Relaxed structures: MnFe2Al

One point defect at a time was put into MnFe2Al: Al vacancy; Al-on-Mn antisite; Fe vacancy (next to 4 Al and 4 Fe). The perfect cell has 32 atoms. Its lattice was held, and the atoms relaxed.

MnFe2Al (F-43m), spin-polarized, relaxed in PBEsol (doubtful):
{"group": "F-43m", "cell": {"a": 5.633}, "sites": [["Al", "4c", 0.25, 0.25, 0.25], ["Fe", "4a", 0, 0, 0], ["Fe", "4d", 0.25, 0.25, 0.75], ["Mn", "4b", 0, 0, 0.5]]}

MnFe2Al (F-43m), spin-polarized, relaxed in r2SCAN (second run):
{"group": "F-43m", "cell": {"a": 5.926}, "sites": [["Al", "4c", 0.25, 0.25, 0.25], ["Fe", "4a", 0, 0, 0], ["Fe", "4d", 0.25, 0.25, 0.75], ["Mn", "4b", 0, 0, 0.5]]}

A neutral Al vacancy in MnFe2Al (F-43m), 32-atom cell, spin-polarized, relaxed in PBEsol (doubtful):
{"group": "F-43m", "cell": {"a": 11.265}, "sites": [["Al", "4b", 0, 0, 0.5], ["Al", "24g", 0.0066, 0.25, 0.75], ["Fe", "4c", 0.25, 0.25, 0.25], ["Fe", "4d", 0.25, 0.25, 0.75], ["Fe", "16e", 0.1255, 0.1255, 0.6255], ["Fe", "16e", 0.1268, 0.1268, 0.1268], ["Fe", "24f", 0, 0, 0.2606], ["Mn", "16e", 0.0869, 0.0869, 0.9131], ["Mn", "16e", 0.1252, 0.1252, 0.3748]]}

A neutral Al vacancy in MnFe2Al (F-43m), 32-atom cell, spin-polarized, relaxed in r2SCAN (second run):
{"group": "F-43m", "cell": {"a": 11.852}, "sites": [["Al", "4b", 0, 0, 0.5], ["Al", "24g", 0.0143, 0.25, 0.75], ["Fe", "4c", 0.25, 0.25, 0.25], ["Fe", "4d", 0.25, 0.25, 0.75], ["Fe", "16e", 0.1245, 0.1245, 0.6245], ["Fe", "16e", 0.1302, 0.1302, 0.1302], ["Fe", "24f", 0, 0, 0.261], ["Mn", "16e", 0.0847, 0.0847, 0.9153], ["Mn", "16e", 0.1316, 0.1316, 0.3684]]}

A neutral Al-on-Mn antisite in MnFe2Al (F-43m), 32-atom cell, spin-polarized, relaxed in PBEsol (doubtful):
{"group": "F-43m", "cell": {"a": 11.265}, "sites": [["Al", "4d", 0.25, 0.25, 0.75], ["Al", "16e", 0.1221, 0.1221, 0.8779], ["Al", "16e", 0.1245, 0.1245, 0.3755], ["Fe", "4a", 0, 0, 0], ["Fe", "4b", 0, 0, 0.5], ["Fe", "16e", 0.1227, 0.1227, 0.6227], ["Fe", "16e", 0.1238, 0.1238, 0.1238], ["Fe", "24g", 0.0008, 0.25, 0.75], ["Mn", "4c", 0.25, 0.25, 0.25], ["Mn", "24f", 0, 0, 0.2507]]}

A neutral Al-on-Mn antisite in MnFe2Al (F-43m), 32-atom cell, spin-polarized, relaxed in r2SCAN (second run):
{"group": "F-43m", "cell": {"a": 11.852}, "sites": [["Al", "4d", 0.25, 0.25, 0.75], ["Al", "16e", 0.1225, 0.1225, 0.8775], ["Al", "16e", 0.1263, 0.1263, 0.3737], ["Fe", "4a", 0, 0, 0], ["Fe", "4b", 0, 0, 0.5], ["Fe", "16e", 0.1254, 0.1254, 0.1254], ["Fe", "16e", 0.1273, 0.1273, 0.6273], ["Fe", "24g", 0.0008, 0.25, 0.75], ["Mn", "4c", 0.25, 0.25, 0.25], ["Mn", "24f", 0, 0, 0.2507]]}

A neutral Fe vacancy (next to 4 Al and 4 Fe) in MnFe2Al (F-43m), 32-atom cell, spin-polarized, relaxed in PBEsol (doubtful):
{"group": "F-43m", "cell": {"a": 11.265}, "sites": [["Al", "16e", 0.1182, 0.1182, 0.8818], ["Al", "16e", 0.125, 0.125, 0.375], ["Fe", "4b", 0, 0, 0.5], ["Fe", "16e", 0.1207, 0.1207, 0.1207], ["Fe", "16e", 0.1239, 0.1239, 0.6239], ["Fe", "24g", 0.0008, 0.25, 0.75], ["Mn", "4c", 0.25, 0.25, 0.25], ["Mn", "4d", 0.25, 0.25, 0.75], ["Mn", "24f", 0, 0, 0.2527]]}

A neutral Fe vacancy (next to 4 Al and 4 Fe) in MnFe2Al (F-43m), 32-atom cell, spin-polarized, relaxed in r2SCAN (second run):
{"group": "F-43m", "cell": {"a": 11.852}, "sites": [["Al", "16e", 0.1203, 0.1203, 0.8797], ["Al", "16e", 0.1256, 0.1256, 0.3744], ["Fe", "4b", 0, 0, 0.5], ["Fe", "16e", 0.1198, 0.1198, 0.1198], ["Fe", "16e", 0.126, 0.126, 0.626], ["Fe", "24g", 0.0001, 0.25, 0.75], ["Mn", "4c", 0.25, 0.25, 0.25], ["Mn", "4d", 0.25, 0.25, 0.75], ["Mn", "24f", 0, 0, 0.2563]]}
